Relaxed structures: MgAu6Zn5

One point defect at a time was put into MgAu6Zn5: Zn vacancy (site 3 of 3); N interstitial. The perfect cell has 24 atoms. Its lattice was held, and the atoms relaxed.

MgAu6Zn5 (C2/m), relaxed in r2SCAN+D3(BJ):
{"group": "C2/m", "cell": {"a": 7.764, "b": 13.192, "c": 4.447, "beta": 124.94}, "sites": [["Au", "4i", 0.2409, 0.5, 0.2418], ["Au", "8j", 0.2455, 0.3293, 0.7459], ["Mg", "2a", 0, 0, 0], ["Zn", "2d", 0, 0.5, 0.5], ["Zn", "4g", 0, 0.3329, 0], ["Zn", "4h", 0, 0.1601, 0.5]]}

A neutral Zn vacancy (site 3 of 3) in MgAu6Zn5 (C2/m), 24-atom cell, relaxed in r2SCAN:
23
Lattice="2.2279 3.2399 6.6043 2.2279 3.2399 -6.6043 -4.4559 6.4798 0" pbc="T T T"
Au 2.243 4.818 -4.365
Zn 0.038 6.5 -4.373
Au -2.227 8.047 -4.357
Au 0.024 4.811 -2.253
Au 0.025 8.191 -2.331
Zn -2.213 9.655 -2.204
Zn -2.228 6.48 -2.077
Zn 2.228 6.48 -2.144
Zn 0 3.24 0.027
Au 2.207 4.77 -0.008
Mg 0.008 6.526 -0.025
Au 2.249 8.19 -0.008
Zn 0 9.72 -0.026
Mg -0.008 12.913 -0.025
Au -2.204 4.874 0.116
Au -2.252 8.086 0.116
Zn 2.228 6.48 2.094
Zn 2.19 3.22 2.231
Au -0.015 4.902 2.239
Au -0.001 8.153 2.247
Au -2.253 8.008 4.273
Au 2.204 4.909 4.351
Zn -0.015 6.544 4.4

A neutral Zn vacancy (site 3 of 3) in MgAu6Zn5 (C2/m), 24-atom cell, relaxed in PBEsol:
23
Lattice="2.2103 3.2281 6.5594 2.2103 3.2281 -6.5594 -4.4206 6.4563 0" pbc="T T T"
Au 2.231 4.798 -4.332
Zn 0.038 6.461 -4.34
Au -2.203 8.016 -4.326
Au 0.024 8.167 -2.327
Au 0.023 4.785 -2.239
Zn -2.197 9.621 -2.183
Zn -2.21 6.456 -2.063
Zn 2.21 6.456 -2.13
Zn 0 3.228 0.032
Au 2.19 4.753 -0.005
Mg 0.004 6.503 -0.029
Au 2.23 8.159 -0.005
Zn 0 9.684 -0.031
Mg -0.004 12.865 -0.029
Au -2.187 4.843 0.115
Au -2.233 8.07 0.115
Zn 2.21 6.456 2.08
Zn 2.172 3.223 2.219
Au -0.021 4.886 2.228
Au -0.007 8.125 2.233
Au -2.234 7.974 4.232
Au 2.187 4.9 4.32
Zn -0.013 6.519 4.377

A neutral Zn vacancy (site 3 of 3) in MgAu6Zn5 (C2/m), 24-atom cell, relaxed in r2SCAN+D3(BJ):
23
Lattice="2.2236 3.1822 6.596 2.2236 3.1822 -6.596 -4.4471 6.3644 0" pbc="T T T"
Au 2.257 4.686 -4.36
Zn 0.055 6.355 -4.374
Au -2.208 7.911 -4.356
Au 0.035 4.719 -2.255
Au 0.032 8.042 -2.348
Zn 2.224 6.364 -2.164
Zn -2.211 9.451 -2.166
Zn -2.224 6.364 -2.076
Mg 0.029 6.415 -0.052
Mg -0.029 12.678 -0.052
Zn 0 3.182 0.043
Au 2.202 4.677 -0.016
Au 2.245 8.051 -0.016
Zn 0 9.547 -0.034
Au -2.199 4.832 0.164
Au -2.248 7.897 0.164
Zn 2.224 6.364 2.08
Zn 2.169 3.192 2.222
Au -0.034 4.861 2.236
Au -0.015 8 2.24
Au -2.255 7.869 4.248
Au 2.188 4.828 4.341
Zn -0.013 6.46 4.43

A neutral N interstitial in MgAu6Zn5 (C2/m), 24-atom cell, relaxed in r2SCAN:
25
Lattice="2.2279 3.2399 6.6043 2.2279 3.2399 -6.6043 -4.4559 6.4798 0" pbc="T T T"
Au 2.143 4.744 -4.373
Au -2.315 8.166 -4.407
Zn -0.089 6.652 -4.155
Zn 2.144 6.481 -2.432
Au -0.25 4.738 -2.29
Au -0.291 8.305 -2.255
Zn -2.309 6.48 -2.185
Zn 2.118 3.483 -2.061
N 2.138 6.48 -0.527
Mg 0.102 6.493 -0.168
Mg 4.174 6.468 -0.165
Zn -0.091 3.234 0.001
Au -2.297 4.888 -0.03
Au -2.331 8.073 -0.038
Zn -0.092 9.724 0.03
Au 2.125 4.46 0.4
Au 2.143 8.5 0.399
Zn -2.322 6.487 2.048
Zn 2.134 6.477 2.128
Au -0.109 4.977 2.228
Au -0.092 8.037 2.199
Zn -2.325 9.539 2.442
Au 2.307 4.971 4.31
Au -2.101 7.901 4.354
Zn -0.058 6.236 4.544
